Relaxed structures: ZrPdAg

In ZrPdAg, a fraction x of the Ag atoms was replaced by Li. Every composition used one cell of 12 atoms with 4 of these sites, and the atoms and the lattice relaxed.

ZrPdAg (I4mm), relaxed in SG4 (VASP):
{"group": "I4mm", "cell": {"a": 3.476, "c": 8.689}, "sites": [["Ag", "2a", 0, 0, 0.3241], ["Pd", "2a", 0, 0, 0.6548], ["Zr", "2a", 0, 0, 0.9993]]}

ZrPdAg (started in I4mm), relaxed in HISS (our DFT code):
{"group": "Fmm2", "cell": {"a": 4.95, "b": 4.953, "c": 8.769}, "sites": [["Ag", "4a", 0, 0, 0.6756], ["Pd", "4a", 0, 0, 0.3466], ["Zr", "4a", 0, 0, 0.9997]]}

Zr4Pd4LiAg3 (Imm2), relaxed in PBEsol (our DFT code):
{"group": "Imm2", "cell": {"a": 4.899, "b": 9.79, "c": 8.676}, "sites": [["Ag", "2b", 0, 0.5, 0.1771], ["Ag", "4d", 0, 0.253, 0.6731], ["Li", "2a", 0, 0, 0.1865], ["Pd", "2a", 0, 0, 0.8536], ["Pd", "2b", 0, 0.5, 0.8426], ["Pd", "4d", 0, 0.2423, 0.3409], ["Zr", "2a", 0, 0, 0.5043], ["Zr", "2b", 0, 0.5, 0.5004], ["Zr", "4d", 0, 0.2505, 0.9974]]}

Zr4Pd4LiAg3 (Imm2), relaxed in HSE06 (our DFT code):
{"group": "Imm2", "cell": {"a": 4.937, "b": 9.874, "c": 8.75}, "sites": [["Ag", "2a", 0, 0, 0.8231], ["Ag", "4d", 0, 0.2479, 0.3271], ["Li", "2b", 0, 0.5, 0.8139], ["Pd", "2a", 0, 0, 0.1572], ["Pd", "2b", 0, 0.5, 0.1439], ["Pd", "4d", 0, 0.2578, 0.6582], ["Zr", "2a", 0, 0, 0.5], ["Zr", "2b", 0, 0.5, 0.4972], ["Zr", "4d", 0, 0.2494, 0.0035]]}

Zr2Pd2LiAg (Amm2), relaxed in PBEsol (our DFT code):
{"group": "Amm2", "cell": {"a": 4.867, "b": 4.882, "c": 8.675}, "sites": [["Ag", "2a", 0, 0, 0.3293], ["Li", "2b", 0.5, 0, 0.8121], ["Pd", "2a", 0, 0, 0.6625], ["Pd", "2b", 0.5, 0, 0.1501], ["Zr", "2a", 0, 0, 0.0058], ["Zr", "2b", 0.5, 0, 0.4966]]}

Zr2Pd2LiAg (Amm2), relaxed in SG4 (VASP):
{"group": "Amm2", "cell": {"a": 4.865, "b": 4.878, "c": 8.689}, "sites": [["Ag", "2a", 0, 0, 0.3288], ["Li", "2b", 0.5, 0, 0.8123], ["Pd", "2a", 0, 0, 0.6621], ["Pd", "2b", 0.5, 0, 0.1511], ["Zr", "2a", 0, 0, 0.0053], ["Zr", "2b", 0.5, 0, 0.4968]]}

Zr2Pd2LiAg (Amm2), relaxed in HSE06 (our DFT code):
{"group": "Amm2", "cell": {"a": 4.907, "b": 4.922, "c": 8.735}, "sites": [["Ag", "2a", 0, 0, 0.3294], ["Li", "2b", 0.5, 0, 0.8126], ["Pd", "2a", 0, 0, 0.6621], ["Pd", "2b", 0.5, 0, 0.1486], ["Zr", "2a", 0, 0, 0.0065], ["Zr", "2b", 0.5, 0, 0.4971]]}

Zr2Pd2LiAg (Amm2), relaxed in HISS (our DFT code):
{"group": "Amm2", "cell": {"a": 4.903, "b": 4.917, "c": 8.738}, "sites": [["Ag", "2a", 0, 0, 0.3292], ["Li", "2b", 0.5, 0, 0.8125], ["Pd", "2a", 0, 0, 0.6622], ["Pd", "2b", 0.5, 0, 0.1491], ["Zr", "2a", 0, 0, 0.0064], ["Zr", "2b", 0.5, 0, 0.497]]}

Zr4Pd4Li3Ag (Imm2), relaxed in PBEsol (our DFT code):
{"group": "Imm2", "cell": {"a": 4.846, "b": 9.69, "c": 8.643}, "sites": [["Ag", "2a", 0, 0, 0.8281], ["Li", "2b", 0, 0.5, 0.817], ["Li", "4d", 0, 0.2528, 0.3128], ["Pd", "2a", 0, 0, 0.1716], ["Pd", "2b", 0, 0.5, 0.1522], ["Pd", "4d", 0, 0.2585, 0.6563], ["Zr", "2a", 0, 0, 0.5037], ["Zr", "2b", 0, 0.5, 0.5041], ["Zr", "4d", 0, 0.2504, 0.999]]}

Zr4Pd4Li3Ag (Imm2), relaxed in HSE06 (our DFT code):
{"group": "Imm2", "cell": {"a": 4.895, "b": 9.797, "c": 8.669}, "sites": [["Ag", "2a", 0, 0, 0.8288], ["Li", "2b", 0, 0.5, 0.8174], ["Li", "4d", 0, 0.253, 0.3136], ["Pd", "2a", 0, 0, 0.1721], ["Pd", "2b", 0, 0.5, 0.1497], ["Pd", "4d", 0, 0.2573, 0.6539], ["Zr", "2a", 0, 0, 0.5052], ["Zr", "2b", 0, 0.5, 0.5049], ["Zr", "4d", 0, 0.2496, 0.9998]]}

ZrPdLi (Fmm2), relaxed in r2SCAN (our DFT code) (doubtful: two programs disagree under PBEsol):
{"group": "Fmm2", "cell": {"a": 4.889, "b": 4.894, "c": 8.605}, "sites": [["Li", "4a", 0, 0, 0.3156], ["Pd", "4a", 0, 0, 0.659], ["Zr", "4a", 0, 0, 0.0036]]}

ZrPdLi (Fmm2), relaxed in PBEsol (our DFT code) (doubtful: two programs disagree under PBEsol):
{"group": "Fmm2", "cell": {"a": 4.806, "b": 4.81, "c": 8.62}, "sites": [["Li", "4a", 0, 0, 0.3139], ["Pd", "4a", 0, 0, 0.6626], ["Zr", "4a", 0, 0, 0.0017]]}

ZrPdLi (Fmm2), relaxed in SG4 (VASP):
{"group": "Fmm2", "cell": {"a": 4.803, "b": 4.806, "c": 8.649}, "sites": [["Li", "4a", 0, 0, 0.3137], ["Pd", "4a", 0, 0, 0.6629], ["Zr", "4a", 0, 0, 0.0016]]}

ZrPdLi (Fmm2), relaxed in HSE06 (our DFT code):
{"group": "Fmm2", "cell": {"a": 4.882, "b": 4.889, "c": 8.585}, "sites": [["Li", "4a", 0, 0, 0.684], ["Pd", "4a", 0, 0, 0.3416], ["Zr", "4a", 0, 0, 0.9962]]}

ZrPdLi (Fmm2), relaxed in HISS (our DFT code):
{"group": "Fmm2", "cell": {"a": 4.878, "b": 4.885, "c": 8.598}, "sites": [["Li", "4a", 0, 0, 0.6843], ["Pd", "4a", 0, 0, 0.3411], ["Zr", "4a", 0, 0, 0.9964]]}
